Relaxed structures: GeO2

The amount of Sn in GeO2 was varied, by putting it in place of one Ge atom in cells of 36, 24 and 12 atoms. In each cell the atoms and the lattice relaxed.

GeO2 (Ima2), relaxed in HISS:
{"group": "Ima2", "cell": {"a": 10.761, "b": 8.536, "c": 5.183}, "sites": [["Ge", "8c", 0.1016, 0.6423, 0.4991], ["O", "4a", 0, 0, 0.9014], ["O", "4b", 0.25, 0.5713, 0.4475], ["O", "8c", 0.0787, 0.6892, 0.8194]]}

Sn substituting for Ge in GeO2 (Ima2), 8.33% Sn, relaxed in HSE06:
36
Lattice="-0.0271 -8.559 0.0018 5.4273 -4.2631 7.8023 -5.4942 -4.2993 7.8311" pbc="T T T"
O -0.03 -8.772 0.651
Ge 1.086 -5.409 2.66
Ge -1.193 -3.123 2.665
O -0.052 -4.266 3.285
O -1.011 -10.177 3.528
O 0.899 -6.924 3.517
Ge -1.188 -9.75 5.207
Ge 1.079 -7.33 5.198
O -2.795 -9.128 5.5
O 2.679 -7.969 5.49
O -0.065 -8.527 5.68
O 0.826 -5.875 6.131
O -0.898 -11.181 6.162
Sn -4.396 -11.677 7.834
Ge -1.07 -11.583 7.849
Ge 1.101 -5.505 7.811
Ge 4.303 -5.636 7.858
O 2.723 -4.96 8.114
O -2.608 -12.32 8.168
O 0.122 -12.728 8.343
O 0.781 -6.973 8.707
O -0.913 -10.1 8.765
O -4.707 -10.039 8.817
O 4.501 -7.111 8.768
Ge -1.204 -9.714 10.439
Ge 1.049 -7.341 10.39
O -2.801 -9.069 10.729
O 2.626 -8.024 10.707
O -0.103 -8.492 10.968
O 0.858 -14.374 11.229
O -0.982 -11.19 11.347
Ge 1.05 -14.033 12.924
Ge -1.215 -11.642 13.01
O -0.105 -12.876 13.475
O 0.789 -15.533 13.767
O -0.916 -10.236 13.998

Sn substituting for Ge in GeO2 (Ima2), 8.33% Sn, relaxed in PBEsol:
36
Lattice="-0.0242 -8.3837 0.006 5.4715 -4.1816 7.665 -5.5324 -4.2131 7.691" pbc="T T T"
O 0.001 -8.626 0.718
Ge 1.117 -5.28 2.616
Ge -1.234 -3.085 2.615
O -0.061 -4.185 3.287
O -1.067 -9.901 3.403
O 0.944 -6.858 3.393
Ge -1.226 -9.529 5.113
Ge 1.118 -7.205 5.105
O 2.702 -7.899 5.439
O -2.813 -8.839 5.451
O -0.059 -8.359 5.659
O -0.978 -11.034 5.99
O 0.9 -5.68 5.963
Sn -4.377 -11.472 7.701
Ge -1.104 -11.368 7.711
Ge 4.317 -5.51 7.719
Ge 1.153 -5.364 7.674
O 2.761 -4.771 8.038
O -2.605 -12.18 8.097
O 0.158 -12.428 8.261
O -0.998 -9.814 8.544
O 0.838 -6.896 8.494
O -4.675 -9.761 8.599
O 4.476 -7.053 8.552
Ge 1.084 -7.213 10.206
Ge -1.245 -9.498 10.254
O -2.823 -8.809 10.625
O 2.642 -7.95 10.578
O -0.107 -8.316 10.837
O 0.916 -14.014 10.978
O -1.025 -11.043 11.076
Ge 1.096 -13.727 12.7
Ge -1.245 -11.434 12.772
O -0.104 -12.628 13.315
O 0.881 -15.294 13.465
O -0.972 -9.955 13.687

Sn substituting for Ge in GeO2 (Ima2), 8.33% Sn, relaxed in r2SCAN:
36
Lattice="-0.0274 -8.4031 0.0049 5.4616 -4.1882 7.6725 -5.5258 -4.224 7.6985" pbc="T T T"
O -0.019 -8.635 0.692
Ge 1.114 -5.29 2.62
Ge -1.229 -3.091 2.62
O -0.062 -4.195 3.269
O -1.065 -9.947 3.425
O 0.945 -6.849 3.411
Ge -1.222 -9.553 5.118
Ge 1.111 -7.219 5.109
O -2.811 -8.888 5.438
O 2.696 -7.891 5.429
O -0.062 -8.376 5.629
O -0.972 -11.032 6.017
O 0.892 -5.718 5.986
Sn -4.384 -11.495 7.711
Ge -1.101 -11.39 7.722
Ge 4.308 -5.525 7.731
Ge 1.14 -5.384 7.682
O 2.748 -4.814 8.032
O -2.608 -12.175 8.09
O 0.141 -12.47 8.242
O 0.829 -6.894 8.52
O -0.987 -9.859 8.573
O -4.672 -9.8 8.625
O 4.475 -7.045 8.579
Ge 1.075 -7.227 10.218
Ge -1.24 -9.519 10.267
O -2.819 -8.85 10.615
O 2.636 -7.939 10.573
O -0.106 -8.336 10.825
O 0.906 -14.066 11.004
O -1.027 -11.042 11.108
Ge 1.085 -13.759 12.711
Ge -1.243 -11.457 12.787
O -0.106 -12.652 13.298
O 0.868 -15.303 13.495
O -0.973 -10.002 13.72

Sn substituting for Ge in GeO2 (Ima2), 8.33% Sn, relaxed in r2SCAN+D3(BJ):
36
Lattice="-0.0284 -8.2747 0.0061 5.4844 -4.1248 7.5919 -5.5518 -4.1611 7.6191" pbc="T T T"
O -0.011 -8.518 0.711
Ge 1.133 -5.193 2.593
Ge -1.258 -3.064 2.594
O -0.069 -4.136 3.253
O -1.111 -9.772 3.366
O 0.982 -6.771 3.351
Ge -1.249 -9.39 5.064
Ge 1.133 -7.124 5.054
O -2.826 -8.701 5.398
O 2.706 -7.817 5.388
O -0.064 -8.248 5.592
O -1.023 -10.892 5.932
O 0.938 -5.601 5.901
Sn -4.378 -11.344 7.639
Ge -1.125 -11.229 7.644
Ge 1.167 -5.282 7.603
Ge 4.311 -5.43 7.651
O -2.612 -12.045 8.031
O 2.766 -4.695 7.971
O 0.151 -12.26 8.178
O 0.867 -6.812 8.41
O -1.046 -9.677 8.461
O -4.649 -9.625 8.512
O 4.448 -6.973 8.466
Ge 1.092 -7.131 10.114
Ge -1.27 -9.357 10.163
O -2.838 -8.673 10.538
O 2.64 -7.864 10.485
O -0.114 -8.205 10.734
O 0.939 -13.826 10.872
O -1.07 -10.903 10.967
Ge 1.106 -13.534 12.584
Ge -1.269 -11.302 12.653
O -0.112 -12.466 13.186
O 0.921 -15.098 13.338
O -1.018 -9.823 13.555

Sn substituting for Ge in GeO2 (Ima2), 8.33% Sn, relaxed in HISS:
36
Lattice="-0.0291 -8.6326 0.0007 5.3857 -4.2974 7.8328 -5.4544 -4.3367 7.8618" pbc="T T T"
O -0.049 -8.827 0.604
Ge 1.065 -5.463 2.67
Ge -1.167 -3.141 2.677
O -0.052 -4.304 3.267
O -0.986 -10.308 3.575
O 0.883 -6.939 3.562
Ge -1.166 -9.845 5.23
Ge 1.059 -7.384 5.219
O -2.775 -9.26 5.499
O 2.659 -7.99 5.494
O -0.067 -8.599 5.65
O -0.86 -11.229 6.221
O 0.791 -5.972 6.186
Ge 1.068 -5.572 7.843
Sn -4.39 -11.758 7.865
Ge -1.047 -11.67 7.883
Ge 4.283 -5.692 7.894
O 2.692 -5.071 8.129
O -2.599 -12.353 8.173
O 0.103 -12.857 8.331
O -0.86 -10.233 8.837
O 4.513 -7.123 8.836
O 0.735 -6.998 8.772
O -4.711 -10.166 8.884
Ge 1.025 -7.395 10.429
Ge -1.179 -9.805 10.48
O -2.78 -9.189 10.721
O 2.608 -8.044 10.705
O -0.101 -8.566 10.978
O 0.832 -14.539 11.301
O -0.965 -11.237 11.43
Ge 1.025 -14.162 12.973
Ge -1.195 -11.729 13.066
O -0.103 -12.978 13.479
O 0.746 -15.619 13.855
O -0.889 -10.367 14.087

Sn substituting for Ge in GeO2 (Ima2), 12.5% Sn, relaxed in HSE06:
24
Lattice="-5.4644 4.2624 2.6108 5.4759 4.3111 2.5574 0.0604 8.6445 -5.2839" pbc="T T T"
O 0.132 8.429 -4.559
Ge 4.418 11.651 -2.606
Ge 1.253 11.829 -2.64
O 2.869 12.378 -2.296
O -0.041 4.257 -2.135
O 0.269 13.13 -2.085
O 4.541 10.123 -1.772
O 0.941 10.311 -1.822
O -0.957 6.915 -1.727
Ge 1.107 9.851 -0.15
Ge -4.38 7.33 -0.093
Ge -1.139 7.386 -0.061
Ge 4.29 9.757 -0.088
O 2.673 9.135 0.171
O -2.772 7.901 0.294
O -0.121 8.731 0.31
O 0.919 11.331 0.762
O -0.693 6.026 0.938
O 0.924 2.856 0.962
Sn -4.319 5.453 2.608
Ge -0.977 5.586 2.6
O -2.512 4.803 2.794
O 0.782 10.152 3.311
O -0.882 7.031 3.577

Sn substituting for Ge in GeO2 (Ima2), 12.5% Sn, relaxed in PBEsol:
24
Lattice="-5.5154 4.1672 2.5648 5.5323 4.2177 2.5186 0.0606 8.4373 -5.169" pbc="T T T"
O 0.142 8.199 -4.392
Ge 1.307 11.588 -2.572
Ge 4.435 11.4 -2.538
O -2.461 13.017 -2.3
O 2.908 12.178 -2.162
O -0.061 4.13 -2.016
O 0.3 12.866 -1.966
O -1.02 6.827 -1.76
O 4.529 9.809 -1.787
O 1.003 10.005 -1.837
Ge -4.386 7.189 -0.088
Ge -1.195 7.245 -0.064
Ge 4.301 9.503 -0.072
Ge 1.149 9.6 -0.132
O 2.697 8.837 0.242
O -2.803 7.86 0.314
O -0.11 8.526 0.397
O 0.976 11.144 0.704
O 0.996 2.877 0.886
O -0.823 5.791 0.858
Sn -4.309 5.301 2.585
Ge -1.026 5.437 2.566
O 0.915 9.848 3.206
O -0.958 6.958 3.455

Sn substituting for Ge in GeO2 (Ima2), 12.5% Sn, relaxed in r2SCAN:
24
Lattice="-5.5067 4.1759 2.5717 5.5283 4.2325 2.5253 0.0652 8.4517 -5.1674" pbc="T T T"
O 0.13 8.228 -4.408
Ge 1.305 11.611 -2.564
Ge 4.438 11.426 -2.527
O -2.452 13.081 -2.286
O 2.907 12.18 -2.172
O -0.059 4.131 -2.045
O 0.299 12.883 -1.977
O 4.536 9.855 -1.761
O 1.007 10.046 -1.815
O -1.008 6.809 -1.735
Ge -4.377 7.199 -0.086
Ge -1.184 7.256 -0.058
Ge 4.306 9.525 -0.062
Ge 1.149 9.622 -0.125
O 2.7 8.884 0.235
O -2.794 7.855 0.29
O -0.097 8.533 0.37
O 0.973 11.143 0.729
O 0.994 2.87 0.905
O -0.823 5.831 0.89
Sn -4.308 5.318 2.599
Ge -1.017 5.457 2.584
O 0.928 9.894 3.236
O -0.937 6.957 3.486

Sn substituting for Ge in GeO2 (Ima2), 12.5% Sn, relaxed in r2SCAN+D3(BJ):
24
Lattice="-5.5274 4.1116 2.5396 5.5501 4.1695 2.4931 0.0673 8.3333 -5.1181" pbc="T T T"
O 0.156 8.083 -4.34
Ge 4.451 11.269 -2.503
Ge 1.346 11.469 -2.548
O -2.44 12.839 -2.264
O 2.937 12.049 -2.13
O -0.076 4.065 -1.995
O 0.324 12.724 -1.955
O -1.067 6.738 -1.751
O 4.513 9.677 -1.774
O 1.05 9.888 -1.83
Ge -4.389 7.104 -0.08
Ge -1.218 7.171 -0.068
Ge 4.294 9.365 -0.069
Ge 1.161 9.475 -0.135
O 2.696 8.71 0.241
O -2.817 7.78 0.311
O -0.117 8.43 0.369
O 1.005 11.011 0.696
O -0.857 5.722 0.844
O 1.052 2.851 0.868
Ge -1.027 5.365 2.544
Sn -4.293 5.209 2.573
O 0.965 9.716 3.177
O -0.977 6.881 3.422

Sn substituting for Ge in GeO2 (Ima2), 12.5% Sn, relaxed in HISS:
24
Lattice="-5.4229 4.2976 2.6221 5.4323 4.3452 2.5668 0.0595 8.717 -5.3095" pbc="T T T"
O 0.125 8.518 -4.616
Ge 1.226 11.917 -2.653
Ge 4.397 11.744 -2.617
O 2.842 12.438 -2.342
O -0.034 4.296 -2.194
O 0.252 13.221 -2.133
O 0.916 10.436 -1.801
O -0.933 6.92 -1.695
O 4.528 10.254 -1.748
Ge 1.085 9.938 -0.157
Ge -4.363 7.374 -0.092
Ge -1.113 7.431 -0.056
Ge 4.268 9.843 -0.091
O 2.653 9.248 0.136
O -2.75 7.896 0.28
O -0.124 8.798 0.253
O 0.892 11.373 0.795
O 0.894 2.839 0.996
O -0.641 6.131 0.983
Sn -4.307 5.515 2.618
Ge -0.951 5.648 2.613
O -2.499 4.915 2.759
O 0.726 10.276 3.36
O -0.841 7.046 3.628

Sn substituting for Ge in GeO2 (Ima2), 25% Sn, relaxed in HSE06 (doubtful: two programs disagree under PBEsol):
12
Lattice="-0.0269 0.0024 5.2598 5.5266 -4.2765 2.5988 5.6526 4.4088 -2.6569" pbc="T T T"
O 5.561 4.299 -2.089
Ge 4.477 1.266 0.031
O 2.927 0.528 0.322
O 5.704 0.16 0.537
O 4.645 2.731 0.97
Sn 6.676 -3.063 2.566
Ge 4.401 3.108 2.655
O 6.459 -1.368 3.486
O 4.625 1.658 3.6
Ge 6.723 -1.066 5.175
O 8.339 -0.5 5.519
O 6.441 -2.603 5.959

Sn substituting for Ge in GeO2 (Ima2), 25% Sn, relaxed in PBEsol (doubtful: two programs disagree under PBEsol):
12
Lattice="-0.0232 -0.0042 5.1338 5.5728 -4.1986 2.5459 5.6873 4.3171 -2.5946" pbc="T T T"
O 5.613 4.181 -1.954
Ge 4.475 1.208 0.023
O 8.433 -0.403 0.337
O 2.953 0.407 0.377
O 5.755 0.178 0.597
O 4.598 2.754 0.866
Sn 6.764 -3.04 2.523
Ge 4.399 3.058 2.587
O 6.57 -1.272 3.345
O 4.587 1.524 3.432
Ge 6.81 -1.022 5.063
O 6.545 -2.625 5.756

Sn substituting for Ge in GeO2 (Ima2), 25% Sn, relaxed in r2SCAN (doubtful: two programs disagree under PBEsol):
12
Lattice="-0.0218 -0.0013 5.144 5.5655 -4.2003 2.5501 5.689 4.3328 -2.5958" pbc="T T T"
O 5.601 4.208 -1.988
Ge 4.479 1.219 0.031
O 8.424 -0.423 0.32
O 2.952 0.443 0.366
O 5.745 0.172 0.575
O 4.61 2.739 0.895
Sn 6.751 -3.035 2.529
Ge 4.404 3.07 2.599
O 6.567 -1.283 3.368
O 4.598 1.563 3.467
Ge 6.803 -1.018 5.072
O 6.543 -2.602 5.784

Sn substituting for Ge in GeO2 (Ima2), 25% Sn, relaxed in r2SCAN+D3(BJ):
12
Lattice="-0.0228 -0.003 5.0755 5.5925 -4.1298 2.5167 5.7206 4.264 -2.5635" pbc="T T T"
O 5.635 4.133 -1.938
Ge 4.482 1.181 0.027
O 8.469 -0.359 0.342
O 2.972 0.381 0.383
O 5.777 0.182 0.59
O 4.583 2.727 0.851
Sn 6.808 -3.005 2.503
Ge 4.406 3.037 2.562
O 6.642 -1.23 3.299
O 4.574 1.502 3.389
Ge 6.86 -0.978 5.008
O 6.622 -2.582 5.683

Sn substituting for Ge in GeO2 (Ima2), 25% Sn, relaxed in HISS:
12
Lattice="-0.0272 0.0002 5.2887 5.4855 -4.3108 2.6142 5.6152 4.4495 -2.6739" pbc="T T T"
O 5.516 4.352 -2.156
Ge 4.463 1.29 0.033
O 2.904 0.589 0.284
O 5.658 0.153 0.498
O 4.639 2.707 1.015
Sn 6.611 -3.073 2.577
Ge 4.386 3.127 2.673
O 6.393 -1.423 3.537
O 4.632 1.728 3.661
Ge 6.659 -1.089 5.204
O 8.277 -0.56 5.525
O 6.366 -2.586 6.026
